Relaxed structures: Fe

Films of Fe with (111) faces were cut to different thicknesses. Each has the bulk's composition, and bare surfaces. The in-plane lattice was held at the bulk's, and all atoms relaxed.

The (111) surface of Fe (Fm-3m), 3.9 Å film, relaxed in PBE (GPAW) (doubtful):
2
Lattice="2.4484 0 0 -1.2242 2.1204 0 0 0 14.965" pbc="T T F"
Fe 0 1.414 6.563
Fe 1.224 0.707 8.402

The (111) surface of Fe (Fm-3m), 3.9 Å film, relaxed in r2SCAN (GPAW) (doubtful):
2
Lattice="2.4239 0 0 -1.2119 2.0992 0 0 0 14.965" pbc="T T F"
Fe 0 1.399 6.576
Fe 1.212 0.7 8.389

The (111) surface of Fe (Fm-3m), 3.9 Å film, relaxed in LDA (CP2K) (doubtful):
2
Lattice="2.3896 0 0 -1.1948 2.0695 0 0 0 14.965" pbc="T T F"
Fe 0 1.38 6.588
Fe 1.195 0.69 8.377

The (111) surface of Fe (Fm-3m), 7.9 Å film, relaxed in PBE (GPAW) (doubtful):
4
Lattice="2.4484 0 0 -1.2242 2.1204 0 0 0 18.895" pbc="T T F"
Fe 0 1.414 6.511
Fe 1.224 0.707 8.417
Fe 0 0 10.478
Fe 0 1.414 12.384

The (111) surface of Fe (Fm-3m), 7.9 Å film, relaxed in r2SCAN (GPAW) (doubtful):
4
Lattice="2.4239 0 0 -1.2119 2.0992 0 0 0 18.895" pbc="T T F"
Fe 0 1.399 6.541
Fe 1.212 0.7 8.422
Fe 0 0 10.473
Fe 0 1.399 12.354

The (111) surface of Fe (Fm-3m), 7.9 Å film, relaxed in LDA (CP2K) (doubtful):
4
Lattice="2.3896 0 0 -1.1948 2.0695 0 0 0 18.895" pbc="T T F"
Fe 0 1.38 6.581
Fe 1.195 0.69 8.448
Fe 0 0 10.447
Fe 0 1.38 12.314

The (111) surface of Fe (Fm-3m), 11.8 Å film, relaxed in PBE (GPAW) (doubtful):
6
Lattice="2.4484 0 0 -1.2242 2.1204 0 0 0 22.8249" pbc="T T F"
Fe 0 1.414 6.478
Fe 1.224 0.707 8.392
Fe 0 0 10.417
Fe 0 1.414 12.408
Fe 1.224 0.707 14.433
Fe 0 0 16.347

The (111) surface of Fe (Fm-3m), 11.8 Å film, relaxed in r2SCAN (GPAW) (doubtful):
6
Lattice="2.4239 0 0 -1.2119 2.0992 0 0 0 22.8249" pbc="T T F"
Fe 0 1.399 6.526
Fe 1.212 0.7 8.418
Fe 0 0 10.425
Fe 0 1.399 12.4
Fe 1.212 0.7 14.407
Fe 0 0 16.299

The (111) surface of Fe (Fm-3m), 11.8 Å film, relaxed in LDA (CP2K) (doubtful):
6
Lattice="2.3896 0 0 -1.1948 2.0695 0 0 0 22.8249" pbc="T T F"
Fe 0 1.38 6.599
Fe 1.195 0.69 8.471
Fe 0 0 10.434
Fe 0 1.38 12.391
Fe 1.195 0.69 14.354
Fe 0 0 16.226

The (111) surface of Fe (Fm-3m), 15.7 Å film, relaxed in PBE (GPAW) (doubtful):
8
Lattice="2.4484 0 0 -1.2242 2.1204 0 0 0 26.7549" pbc="T T F"
Fe 0 1.414 6.444
Fe 1.224 0.707 8.357
Fe 0 0 10.38
Fe 0 1.414 12.379
Fe 1.224 0.707 14.376
Fe 0 0 16.375
Fe 0 1.414 18.398
Fe 1.224 0.707 20.311

The (111) surface of Fe (Fm-3m), 15.7 Å film, relaxed in r2SCAN (GPAW) (doubtful):
8
Lattice="2.4239 0 0 -1.2119 2.0992 0 0 0 26.7549" pbc="T T F"
Fe 0 1.399 6.509
Fe 1.212 0.7 8.401
Fe 0 0 10.405
Fe 0 1.399 12.391
Fe 1.212 0.7 14.364
Fe 0 0 16.35
Fe 0 1.399 18.354
Fe 1.212 0.7 20.246

The (111) surface of Fe (Fm-3m), 15.7 Å film, relaxed in LDA (CP2K) (doubtful):
8
Lattice="2.3896 0 0 -1.1948 2.0695 0 0 0 26.7549" pbc="T T F"
Fe 0 1.38 6.614
Fe 1.195 0.69 8.485
Fe 0 0 10.448
Fe 0 1.38 12.408
Fe 1.195 0.69 14.346
Fe 0 0 16.307
Fe 0 1.38 18.27
Fe 1.195 0.69 20.141
